Relaxed structures: ScRhPtIn

Films of ScRhPtIn with (100) faces were cut to different thicknesses. Each has the bulk's composition, and bare surfaces. The in-plane lattice was held at the bulk's, and all atoms relaxed.

ScRhPtIn (I-4m2), relaxed in PBEsol:
{"group": "I-4m2", "cell": {"a": 4.267, "c": 7.246}, "sites": [["In", "2b", 0, 0, 0.5], ["Pt", "2c", 0, 0.5, 0.25], ["Rh", "2d", 0, 0.5, 0.75], ["Sc", "2a", 0, 0, 0]]}

The (100) surface of ScRhPtIn (I-4m2), 6.4 Å film, relaxed in r2SCAN:
12
Lattice="4.3082 0 0 0 7.2489 0 0 0 17.2671" pbc="T T F"
In 2.154 0.003 6.133
Sc 2.154 3.666 6.475
Pt 0 5.538 6.646
Rh 0 1.679 6.688
Sc 0 0.04 8.634
Pt 2.154 1.857 8.634
In 0 3.616 8.634
Rh 2.154 5.334 8.634
Rh 0 1.679 10.58
Pt 0 5.538 10.621
Sc 2.154 3.666 10.792
In 2.154 0.003 11.134

The (100) surface of ScRhPtIn (I-4m2), 6.4 Å film, relaxed in PBEsol:
12
Lattice="4.2672 0 0 0 7.2455 0 0 0 17.2671" pbc="T T F"
In 2.134 0.006 6.17
Sc 2.134 3.655 6.48
Rh 0 1.69 6.71
Pt 0 5.529 6.662
Sc 0 0.03 8.634
Pt 2.134 1.86 8.634
In 0 3.619 8.634
Rh 2.134 5.337 8.634
Rh 0 1.69 10.557
Pt 0 5.529 10.605
Sc 2.134 3.655 10.787
In 2.134 0.006 11.097

The (100) surface of ScRhPtIn (I-4m2), 8.5 Å film, relaxed in r2SCAN:
16
Lattice="4.3082 0 0 0 7.2489 0 0 0 19.4006" pbc="T T F"
In 2.154 7.238 6.115
Sc 2.154 3.672 6.458
Pt 0 5.552 6.636
Rh 0 1.664 6.674
Sc 0 0.017 8.626
Pt 2.154 1.824 8.603
In 0 3.624 8.607
Rh 2.154 5.405 8.634
In 2.154 0 10.794
Rh 0 1.78 10.767
Sc 2.154 3.642 10.774
Pt 0 5.448 10.798
Rh 2.154 5.289 12.726
Pt 2.154 1.928 12.765
Sc 0 0.047 12.942
In 0 3.613 13.285

The (100) surface of ScRhPtIn (I-4m2), 8.5 Å film, relaxed in PBEsol:
16
Lattice="4.2672 0 0 0 7.2455 0 0 0 19.4006" pbc="T T F"
In 2.134 7.24 6.163
Sc 2.134 3.654 6.475
Rh 0 1.682 6.706
Pt 0 5.54 6.664
Sc 0 0.013 8.636
Pt 2.134 1.822 8.613
In 0 3.625 8.625
Rh 2.134 5.406 8.635
In 2.134 0.002 10.776
Rh 0 1.784 10.765
Sc 2.134 3.636 10.765
Pt 0 5.444 10.788
Pt 2.134 1.918 12.736
Rh 2.134 5.304 12.694
Sc 0 0.031 12.925
In 0 3.618 13.238

The (100) surface of ScRhPtIn (I-4m2), 10.7 Å film, relaxed in r2SCAN:
20
Lattice="4.3082 0 0 0 7.2489 0 0 0 21.5342" pbc="T T F"
In 2.154 7.247 6.127
Sc 2.154 3.663 6.44
Pt 0 5.556 6.622
Rh 0 1.674 6.665
Sc 0 0.016 8.617
Pt 2.154 1.832 8.611
In 0 3.623 8.583
Rh 2.154 5.384 8.633
In 2.154 0.001 10.767
Rh 0 1.845 10.767
Sc 2.154 3.617 10.767
Pt 0 5.411 10.767
Sc 0 0.016 12.918
Pt 2.154 1.832 12.923
Rh 2.154 5.384 12.901
In 0 3.623 12.951
Rh 0 1.674 14.869
Pt 0 5.556 14.912
Sc 2.154 3.663 15.095
In 2.154 7.247 15.407

The (100) surface of ScRhPtIn (I-4m2), 10.7 Å film, relaxed in PBEsol:
20
Lattice="4.2672 0 0 0 7.2455 0 0 0 21.5342" pbc="T T F"
In 2.134 0.003 6.182
Sc 2.134 3.645 6.465
Rh 0 1.687 6.706
Pt 0 5.545 6.662
Sc 0 0.013 8.637
Pt 2.134 1.832 8.631
In 0 3.624 8.609
Rh 2.134 5.387 8.647
In 2.134 0.001 10.767
Rh 0 1.843 10.767
Sc 2.134 3.617 10.767
Pt 0 5.409 10.767
Sc 0 0.013 12.897
Pt 2.134 1.832 12.903
In 0 3.624 12.926
Rh 2.134 5.387 12.887
Rh 0 1.687 14.828
Pt 0 5.545 14.872
Sc 2.134 3.645 15.069
In 2.134 0.003 15.352

The (100) surface of ScRhPtIn (I-4m2), 12.8 Å film, relaxed in r2SCAN:
24
Lattice="4.3082 0 0 0 7.2489 0 0 0 23.6677" pbc="T T F"
In 2.154 7.241 6.098
Sc 2.154 3.672 6.424
Rh 0 1.676 6.646
Pt 0 5.55 6.603
Sc 0 0.018 8.586
Pt 2.154 1.836 8.591
In 0 3.624 8.578
Rh 2.154 5.387 8.625
In 2.154 0.001 10.737
Rh 0 1.821 10.766
Sc 2.154 3.618 10.755
Pt 0 5.425 10.773
Pt 2.154 1.801 12.894
In 0 3.625 12.931
Rh 2.154 5.445 12.901
Sc 0 7.242 12.912
Rh 0 1.763 15.043
In 2.154 0 15.09
Sc 2.154 3.643 15.082
Pt 0 5.46 15.076
Rh 2.154 5.3 17.022
Pt 2.154 1.926 17.065
Sc 0 0.048 17.244
In 0 3.616 17.57

The (100) surface of ScRhPtIn (I-4m2), 12.8 Å film, relaxed in PBEsol:
24
Lattice="4.2672 0 0 0 7.2455 0 0 0 23.6677" pbc="T T F"
In 2.134 7.242 6.164
Sc 2.134 3.653 6.462
Rh 0 1.688 6.7
Pt 0 5.539 6.656
Sc 0 0.015 8.619
Pt 2.134 1.835 8.623
In 0 3.625 8.615
Rh 2.134 5.389 8.651
In 2.134 0.001 10.746
Rh 0 1.821 10.778
Sc 2.134 3.618 10.766
Pt 0 5.424 10.784
Pt 2.134 1.801 12.884
In 0 3.624 12.921
Rh 2.134 5.444 12.89
Sc 0 7.241 12.901
Rh 0 1.766 15.017
Sc 2.134 3.637 15.049
Pt 0 5.458 15.044
In 2.134 0.002 15.053
Pt 2.134 1.917 17.012
Rh 2.134 5.311 16.968
Sc 0 0.03 17.205
In 0 3.619 17.503
